Relaxed structures: Na2CdPb

Films of Na2CdPb with (110) faces were cut to different thicknesses. Each has the bulk's composition, and bare surfaces. The in-plane lattice was held at the bulk's, and all atoms relaxed.

Na2CdPb (F-43m), relaxed in PBE (Quantum ESPRESSO):
{"group": "F-43m", "cell": {"a": 7.519}, "sites": [["Cd", "4d", 0.25, 0.25, 0.75], ["Na", "4b", 0, 0, 0.5], ["Na", "4c", 0.25, 0.25, 0.25], ["Pb", "4a", 0, 0, 0]]}

Na2CdPb (F-43m), relaxed in WC (SIESTA):
{"group": "F-43m", "cell": {"a": 7.359}, "sites": [["Cd", "4d", 0.25, 0.25, 0.75], ["Na", "4b", 0, 0, 0.5], ["Na", "4c", 0.25, 0.25, 0.25], ["Pb", "4a", 0, 0, 0]]}

The (110) surface of Na2CdPb (F-43m), 5.3 Å film, relaxed in PBE (Quantum ESPRESSO):
8
Lattice="7.5187 0 0 0 5.3165 0 0 0 15.6583" pbc="T T F"
Na 5.356 0 6.151
Na 0.288 2.658 6.282
Pb 3.593 2.658 6.756
Cd 2.041 0 6.872
Cd 5.8 2.658 8.787
Pb 7.353 0 8.902
Na 4.047 0 9.376
Na 1.597 2.658 9.508

The (110) surface of Na2CdPb (F-43m), 5.3 Å film, relaxed in WC (SIESTA):
8
Lattice="7.3594 0 0 0 5.2039 0 0 0 15.6583" pbc="T T F"
Na 5.26 0 6.259
Na 0.27 2.602 6.282
Pb 3.523 2.602 6.709
Cd 1.987 0 6.923
Cd 5.666 2.602 8.735
Pb 7.202 0 8.949
Na 3.949 0 9.376
Na 1.581 2.602 9.399

The (110) surface of Na2CdPb (F-43m), 8.0 Å film, relaxed in PBE (Quantum ESPRESSO):
12
Lattice="7.5187 0 0 0 5.3165 0 0 0 18.3165" pbc="T T F"
Na 5.148 0 5.395
Na 0.009 2.658 6.458
Pb 3.8 2.658 6.525
Cd 2.1 0 6.787
Na 4.16 0 9.158
Pb 7.46 0 9.158
Na 1.975 2.658 9.158
Cd 5.644 2.658 9.158
Cd 2.1 0 11.53
Pb 3.8 2.658 11.792
Na 0.009 2.658 11.859
Na 5.148 0 12.921

The (110) surface of Na2CdPb (F-43m), 8.0 Å film, relaxed in WC (SIESTA):
12
Lattice="7.3594 0 0 0 5.2039 0 0 0 18.3165" pbc="T T F"
Na 5.08 0 5.524
Na 0.033 2.602 6.528
Pb 3.714 2.602 6.553
Cd 2.04 0 6.846
Na 4.039 0 9.158
Pb 7.279 0 9.158
Na 1.94 2.602 9.158
Cd 5.485 2.602 9.158
Cd 2.04 0 11.47
Na 0.033 2.602 11.789
Pb 3.714 2.602 11.764
Na 5.08 0 12.792

The (110) surface of Na2CdPb (F-43m), 10.6 Å film, relaxed in PBE (Quantum ESPRESSO):
16
Lattice="7.5187 0 0 0 5.3165 0 0 0 20.9748" pbc="T T F"
Na 5.381 0 5.944
Na 0.131 2.658 6.425
Pb 3.707 2.658 6.565
Cd 2.064 0 6.672
Pb 7.409 0 8.941
Cd 5.618 2.658 9.12
Na 3.861 0 9.174
Na 1.905 2.658 9.223
Na 5.664 0 11.751
Na 0.102 2.658 11.801
Cd 1.858 0 11.855
Pb 3.649 2.658 12.033
Cd 5.823 2.658 14.302
Pb 7.466 0 14.41
Na 3.89 0 14.55
Na 1.622 2.658 15.031

The (110) surface of Na2CdPb (F-43m), 10.6 Å film, relaxed in WC (SIESTA):
16
Lattice="7.3594 0 0 0 5.2039 0 0 0 20.9748" pbc="T T F"
Na 5.285 0 6.122
Na 0.13 2.602 6.505
Pb 3.638 2.602 6.618
Cd 2.023 0 6.808
Pb 7.255 0 9.012
Cd 5.476 2.602 9.147
Na 1.867 2.602 9.22
Na 3.764 0 9.26
Na 0.084 2.602 11.714
Cd 1.796 0 11.827
Na 5.547 0 11.755
Pb 3.575 2.602 11.963
Cd 5.703 2.602 14.167
Pb 7.318 0 14.357
Na 3.809 0 14.469
Na 1.606 2.602 14.853
